Relaxed structures: Sb4SeTe5

Biaxial strain was applied to Sb4SeTe5 in the (001) plane. Positive strain is tensile. Indices refer to the conventional cell of the ordered crystal (C2/m). On the hexagonal axes of the simpler crystal in which Se and Sb aren't told apart, (001) is of the type {0001}. The atoms and the rest of the lattice relaxed, so that the only stress is the imposed one.

Sb4SeTe5 (R-3m), relaxed in PBE+D3(BJ) (VASP):
{"group": "R-3m", "cell": {"a": 4.231, "c": 59.117}, "sites": [["Sb", "6c", 0, 0, 0.2002], ["Sb", "6c", 0, 0, 0.3039], ["Se", "3a", 0, 0, 0], ["Te", "3b", 0, 0, 0.5], ["Te", "6c", 0, 0, 0.1038], ["Te", "6c", 0, 0, 0.3921]]}

Sb4SeTe5 (R-3m), -0.75% biaxial strain in the (001) plane, relaxed in PBE+D3(BJ) (VASP):
{"group": "C2/m", "cell": {"a": 7.277, "b": 4.199, "c": 19.997, "beta": 96.95}, "sites": [["Sb", "4i", 0.1962, 0.5, 0.0885], ["Sb", "4i", 0.2001, 0, 0.6004], ["Se", "2a", 0, 0, 0], ["Te", "2d", 0, 0.5, 0.5], ["Te", "4i", 0.1039, 0, 0.3115], ["Te", "4i", 0.1079, 0.5, 0.8236]]}

Sb4SeTe5 (R-3m), -0.75% biaxial strain in the (001) plane, relaxed in LDA (CP2K):
{"group": "C2/m", "cell": {"a": 7.273, "b": 4.198, "c": 19.925, "beta": 96.98}, "sites": [["Sb", "4i", 0.196, 0.5, 0.0879], ["Sb", "4i", 0.2001, 0, 0.6003], ["Se", "2a", 0, 0, 0], ["Te", "2d", 0, 0.5, 0.5], ["Te", "4i", 0.1041, 0, 0.3122], ["Te", "4i", 0.1083, 0.5, 0.8248]]}

Sb4SeTe5 (R-3m), -1.5% biaxial strain in the (001) plane, relaxed in PBE+D3(BJ) (VASP):
{"group": "C2/m", "cell": {"a": 7.222, "b": 4.167, "c": 20.152, "beta": 96.84}, "sites": [["Sb", "4i", 0.1961, 0.5, 0.0885], ["Sb", "4i", 0.2, 0, 0.6002], ["Se", "2a", 0, 0, 0], ["Te", "2d", 0, 0.5, 0.5], ["Te", "4i", 0.104, 0, 0.3117], ["Te", "4i", 0.1079, 0.5, 0.8236]]}

Sb4SeTe5 (R-3m), -1.5% biaxial strain in the (001) plane, relaxed in LDA (CP2K):
{"group": "C2/m", "cell": {"a": 7.218, "b": 4.166, "c": 20.085, "beta": 96.87}, "sites": [["Sb", "4i", 0.1959, 0.5, 0.0879], ["Sb", "4i", 0.2, 0, 0.6001], ["Se", "2a", 0, 0, 0], ["Te", "2d", 0, 0.5, 0.5], ["Te", "4i", 0.1042, 0, 0.3125], ["Te", "4i", 0.1083, 0.5, 0.8249]]}

Sb4SeTe5 (R-3m), -2.25% biaxial strain in the (001) plane, relaxed in PBE+D3(BJ) (VASP):
{"group": "C2/m", "cell": {"a": 7.167, "b": 4.136, "c": 20.31, "beta": 96.73}, "sites": [["Sb", "4i", 0.1962, 0.5, 0.0885], ["Sb", "4i", 0.2, 0, 0.6002], ["Se", "2a", 0, 0, 0], ["Te", "2d", 0, 0.5, 0.5], ["Te", "4i", 0.104, 0, 0.3117], ["Te", "4i", 0.1078, 0.5, 0.8235]]}

Sb4SeTe5 (R-3m), -2.25% biaxial strain in the (001) plane, relaxed in LDA (CP2K):
{"group": "C2/m", "cell": {"a": 7.163, "b": 4.134, "c": 20.247, "beta": 96.76}, "sites": [["Sb", "4i", 0.196, 0.5, 0.0879], ["Sb", "4i", 0.1999, 0, 0.6], ["Se", "2a", 0, 0, 0], ["Te", "2d", 0, 0.5, 0.5], ["Te", "4i", 0.1043, 0, 0.3127], ["Te", "4i", 0.1083, 0.5, 0.8249]]}

Sb4SeTe5 (R-3m), -2.25% biaxial strain in the (001) plane, other dimensions held, relaxed in PBE+D3(BJ) (VASP):
{"group": "C2/m", "cell": {"a": 7.167, "b": 4.136, "c": 19.834, "beta": 96.89}, "sites": [["Sb", "4i", 0.1964, 0.5, 0.0892], ["Sb", "4i", 0.2004, 0, 0.6013], ["Se", "2a", 0, 0, 0], ["Te", "2d", 0, 0.5, 0.5], ["Te", "4i", 0.1031, 0, 0.3091], ["Te", "4i", 0.1071, 0.5, 0.8213]]}

Sb4SeTe5 (R-3m), -2.25% biaxial strain in the (001) plane, other dimensions held, relaxed in LDA (CP2K):
{"group": "C2/m", "cell": {"a": 7.163, "b": 4.134, "c": 19.762, "beta": 96.94}, "sites": [["Sb", "4i", 0.1962, 0.5, 0.0887], ["Sb", "4i", 0.2004, 0, 0.6011], ["Se", "2a", 0, 0, 0], ["Te", "2d", 0, 0.5, 0.5], ["Te", "4i", 0.1033, 0, 0.3099], ["Te", "4i", 0.1075, 0.5, 0.8225]]}
